Relaxed structures: In2O3

In In2O3, one In atom in 16 (site 1 of 2) was replaced by Co or Sb. All runs used one cell of 40 atoms, in which the atoms and the lattice relaxed.

Co substituting for In (site 1 of 2) in In2O3 (Ia-3), 1 in 16, spin-polarized, relaxed in r2SCAN:
{"group": "R-3", "cell": {"a": 14.277, "c": 8.773}, "sites": [["Co", "3b", 0, 0, 0.5], ["In", "9d", 0, 0.5, 0.5], ["In", "18f", 0.0131, 0.7766, 0.5211], ["In", "18f", 0.0714, 0.1768, 0.1468], ["O", "18f", 0.0014, 0.2725, 0.238], ["O", "18f", 0.0103, 0.4819, 0.2533], ["O", "18f", 0.0636, 0.1651, 0.8932], ["O", "18f", 0.0692, 0.9248, 0.3842]]}

Co substituting for In (site 1 of 2) in In2O3 (Ia-3), 1 in 16, spin-polarized, relaxed in PBEsol:
{"group": "R-3", "cell": {"a": 14.28, "c": 8.774}, "sites": [["Co", "3a", 0, 0, 0], ["In", "9e", 0, 0.5, 0], ["In", "18f", 0.0132, 0.7768, 0.021], ["In", "18f", 0.0714, 0.1768, 0.647], ["O", "18f", 0.0015, 0.2724, 0.738], ["O", "18f", 0.0104, 0.4819, 0.7534], ["O", "18f", 0.0637, 0.1652, 0.3935], ["O", "18f", 0.0691, 0.9253, 0.8845]]}

Sb substituting for In (site 1 of 2) in In2O3 (Ia-3), 1 in 16, relaxed in r2SCAN:
{"group": "R-3", "cell": {"a": 14.445, "c": 8.806}, "sites": [["In", "9d", 0, 0.5, 0.5], ["In", "18f", 0.0104, 0.7696, 0.5234], ["In", "18f", 0.0725, 0.1783, 0.1425], ["O", "18f", 0.0009, 0.7285, 0.7651], ["O", "18f", 0.0094, 0.4828, 0.2554], ["O", "18f", 0.0638, 0.1635, 0.8907], ["O", "18f", 0.0743, 0.9159, 0.3823], ["Sb", "3b", 0, 0, 0.5]]}

Sb substituting for In (site 1 of 2) in In2O3 (Ia-3), 1 in 16, relaxed in PBEsol:
{"group": "R-3", "cell": {"a": 14.443, "c": 8.818}, "sites": [["In", "9d", 0, 0.5, 0.5], ["In", "18f", 0.0107, 0.77, 0.5233], ["In", "18f", 0.0724, 0.1783, 0.1424], ["O", "18f", 0.0005, 0.7287, 0.7647], ["O", "18f", 0.0099, 0.4832, 0.255], ["O", "18f", 0.0638, 0.1639, 0.8912], ["O", "18f", 0.0734, 0.9174, 0.3825], ["Sb", "3b", 0, 0, 0.5]]}
